Computed properties of B5AlN4Sb2 (R3)

This crystal was built from Ga5AlN4P2 (R3; itself made from GaN by substitution) by replacing Ga by B, then replacing P by Sb.

Method
VASP relaxed the cell in r2SCAN, with PBE PAW potentials (B, N, Al, Sb), a 520 eV cutoff, Gaussian smearing of 0.1 eV. That geometry also served for mTASK (VASP). A copy was also relaxed with PBEsol (VASP).

Computing times, on virtual CPUs of a shared Intel Xeon server
Method | k-points | One run
r2SCAN (VASP) | 8×8×8 | 4.8 min on 4 CPUs
PBEsol (VASP) | 8×8×8 | 4.6 min on 1 CPU
SCAN (VASP) | 8×8×8 | 14 min on 2 CPUs
mTASK (VASP) | 8×8×8 | 4.8 min on 2 CPUs
HSE06 (VASP) | 8×8×8 | 1.8 h on 16 CPUs
One run is the wall time to compute the 12-atom cell from scratch, at fixed geometry with those k-points, plus any analysis of its bands, orbitals and charges, which differs between methods. HSE06 (VASP) takes its exact exchange from every second k-point along each axis.

Spin-orbit coupling is left out of the properties listed below, though the crystal holds Sb. Optical values are for the mean permittivity over polarisations, from direct transitions, broadened by 0.1 eV or more, and lack excitons, local fields and phonons. They have a k-mesh of their own, which can leave them a few per cent off. The onset of absorption is not the band gap. In tests on known crystals, it was typically 23% too low in PBEsol and 8% too low in r2SCAN. They have a k-mesh of their own (12×12×12), which can leave them a few per cent off. Free electrons have Gaussian fillings of 0.2 eV here, and an assumed damping of 0.1 eV. In tests on transparent crystals, the index at 589 nm was typically 11% too high in PBEsol and 6% too high in r2SCAN. In tests on known metals, the reflectance of orange or red light was typically 5 points off, but up to 30 in coloured ones such as copper and gold. In tests on known crystals, the index and extinction at 193 nm were typically 0.1 off, and at times 0.6. A method whose gap is too narrow can find absorption in a crystal that is really transparent at that wavelength. mTASK is a more strongly nonlocal form of the meta-GGA TASK, made for the gaps of low-dimensional materials.

Structure
The crystal is trigonal (R3). Its primitive cell in extended XYZ format, in Å:
12
Lattice="-2.6179 -1.5115 -5.585 0 3.0229 -5.585 2.6179 -1.5115 -5.585" pbc="T T T"
N 1.052 -1.742 -9.157
N -2.035 -0.04 -9.157
N 0 0 -16.729
N 0.983 1.782 -9.157
Al 0 0 -8.959
Sb 0 0 -6.373
Sb 0 0 -11.806
B 1.217 1.581 -10.814
B 0 0 -14.243
B 0.761 -1.845 -10.814
B 0 0 -3.453
B -1.978 0.263 -10.814

Properties
Property | r2SCAN | PBEsol | mTASK
Band gap (eV) | 0.00 | 0.00 | 0.13
Formation energy (eV/atom) | −0.066 | −0.099 | n/a
Volume per atom (Å³) | 11.05 | 10.95 | n/a
Onset of strong absorption (10 per μm), in eV | n/a | n/a | 2.67
Reflectance at 589 nm (%) | 27.6 | 31.4 | 25.8
Refractive index at 589 nm | 3.15 | 3.42 | 3.01
Extinction coefficient at 193 nm | 1.61 | 2.03 | 1.53

It has no band gap in r2SCAN, and the states at the Fermi level are mainly B p and Sb p. The machine-learned potential MACE-MPA-0 has no result, as it relaxes the crystal to another structure.